Relaxed structures: Ti2Cr2N3

Shear strain was applied to Ti2Cr2N3 between [110] and [001]. The strain is the decrease of the right angle between them, in hundredths of a radian. Indices refer to the conventional cell of the ordered crystal (I4/mmm). Only the atoms relaxed in the strained cells.

Ti2Cr2N3 (I4/mmm), +2.25% shear strain between [110] and [001], relaxed in r2SCAN (VASP):
{"group": "C2/m", "cell": {"a": 5.84, "b": 5.84, "c": 4.879, "beta": 125.46}, "sites": [["Cr", "4e", 0.25, 0.25, 0], ["N", "2a", 0, 0, 0], ["N", "4h", 0, 0.2507, 0.5], ["Ti", "4i", 0.2497, 0, 0.4994]]}

Ti2Cr2N3 (I4/mmm), +2.25% shear strain between [110] and [001], relaxed in PBEsol (VASP):
{"group": "C2/m", "cell": {"a": 5.8, "b": 5.799, "c": 4.834, "beta": 125.56}, "sites": [["Cr", "4e", 0.25, 0.25, 0], ["N", "2a", 0, 0, 0], ["N", "4h", 0, 0.2505, 0.5], ["Ti", "4i", 0.25, 0, 0.5]]}

Ti2Cr2N3 (I4/mmm), +4.5% shear strain between [110] and [001], relaxed in r2SCAN (VASP):
{"group": "C2/m", "cell": {"a": 5.841, "b": 5.84, "c": 4.826, "beta": 124.62}, "sites": [["Cr", "4e", 0.25, 0.25, 0], ["N", "2a", 0, 0, 0], ["N", "4h", 0, 0.2513, 0.5], ["Ti", "4i", 0.2496, 0, 0.4995]]}

Ti2Cr2N3 (I4/mmm), +4.5% shear strain between [110] and [001], relaxed in PBEsol (VASP):
{"group": "C2/m", "cell": {"a": 5.801, "b": 5.799, "c": 4.782, "beta": 124.72}, "sites": [["Cr", "4e", 0.25, 0.25, 0], ["N", "2a", 0, 0, 0], ["N", "4h", 0, 0.2511, 0.5], ["Ti", "4i", 0.2499, 0.5, 0.4999]]}

Ti2Cr2N3 (I4/mmm), +6.75% shear strain between [110] and [001], relaxed in r2SCAN (VASP):
{"group": "C2/m", "cell": {"a": 5.843, "b": 5.84, "c": 4.773, "beta": 123.77}, "sites": [["Cr", "4e", 0.25, 0.25, 0], ["N", "2a", 0, 0, 0], ["N", "4h", 0, 0.2519, 0.5], ["Ti", "4i", 0.2497, 0, 0.4996]]}

Ti2Cr2N3 (I4/mmm), +6.75% shear strain between [110] and [001], relaxed in PBEsol (VASP):
{"group": "C2/m", "cell": {"a": 5.803, "b": 5.799, "c": 4.729, "beta": 123.88}, "sites": [["Cr", "4e", 0.25, 0.25, 0], ["N", "2a", 0, 0, 0], ["N", "4h", 0, 0.2516, 0.5], ["Ti", "4i", 0.2499, 0.5, 0.4998]]}
